Relaxed structures: TlTaO4

Biaxial strain was applied to TlTaO4 in the (001) plane. Positive strain is tensile. Indices refer to the conventional cell of the ordered crystal (Cmc21). The atoms and the rest of the lattice relaxed, so that the only stress is the imposed one.

TlTaO4 (Cmc21), -1.6% biaxial strain in the (001) plane, relaxed in PBE (GPAW):
{"group": "Cmc2_1", "cell": {"a": 3.694, "b": 16.145, "c": 5.622}, "sites": [["O", "4a", 0, 0.1036, 0.7579], ["O", "4a", 0, 0.3077, 0.4618], ["O", "4a", 0, 0.3349, 0.9449], ["O", "4a", 0, 0.4881, 0.504], ["Ta", "4a", 0, 0.4198, 0.2046], ["Tl", "4a", 0, 0.2013, 0.1934]]}

TlTaO4 (Cmc21), -0.8% biaxial strain in the (001) plane, relaxed in PBE (GPAW):
{"group": "Cmc2_1", "cell": {"a": 3.724, "b": 16.276, "c": 5.6}, "sites": [["O", "4a", 0, 0.1022, 0.7568], ["O", "4a", 0, 0.3089, 0.4631], ["O", "4a", 0, 0.333, 0.9487], ["O", "4a", 0, 0.4904, 0.4986], ["Ta", "4a", 0, 0.4195, 0.2052], ["Tl", "4a", 0, 0.2025, 0.1943]]}

TlTaO4 (Cmc21), +0.8% biaxial strain in the (001) plane, relaxed in PBE (GPAW):
{"group": "Cmc2_1", "cell": {"a": 3.784, "b": 16.539, "c": 5.551}, "sites": [["O", "4a", 0, 0.0994, 0.7548], ["O", "4a", 0, 0.3101, 0.4644], ["O", "4a", 0, 0.3309, 0.9539], ["O", "4a", 0, 0.4935, 0.4918], ["Ta", "4a", 0, 0.4193, 0.2064], ["Tl", "4a", 0, 0.2041, 0.1954]]}

TlTaO4 (Cmc21), +1.6% biaxial strain in the (001) plane, relaxed in PBE (GPAW):
{"group": "Cmc2_1", "cell": {"a": 3.814, "b": 16.67, "c": 5.527}, "sites": [["O", "4a", 0, 0.0981, 0.7536], ["O", "4a", 0, 0.3106, 0.4649], ["O", "4a", 0, 0.3302, 0.9563], ["O", "4a", 0, 0.4948, 0.489], ["Ta", "4a", 0, 0.4192, 0.2069], ["Tl", "4a", 0, 0.2048, 0.1959]]}

TlTaO4 (Cmc21), +1.6% biaxial strain in the (001) plane, other dimensions held, relaxed in PBE (GPAW):
{"group": "Cmc2_1", "cell": {"a": 3.814, "b": 16.67, "c": 5.575}, "sites": [["O", "4a", 0, 0.0976, 0.7513], ["O", "4a", 0, 0.3115, 0.4671], ["O", "4a", 0, 0.3295, 0.9594], ["O", "4a", 0, 0.4957, 0.4849], ["Ta", "4a", 0, 0.4196, 0.2059], ["Tl", "4a", 0, 0.2056, 0.1979]]}
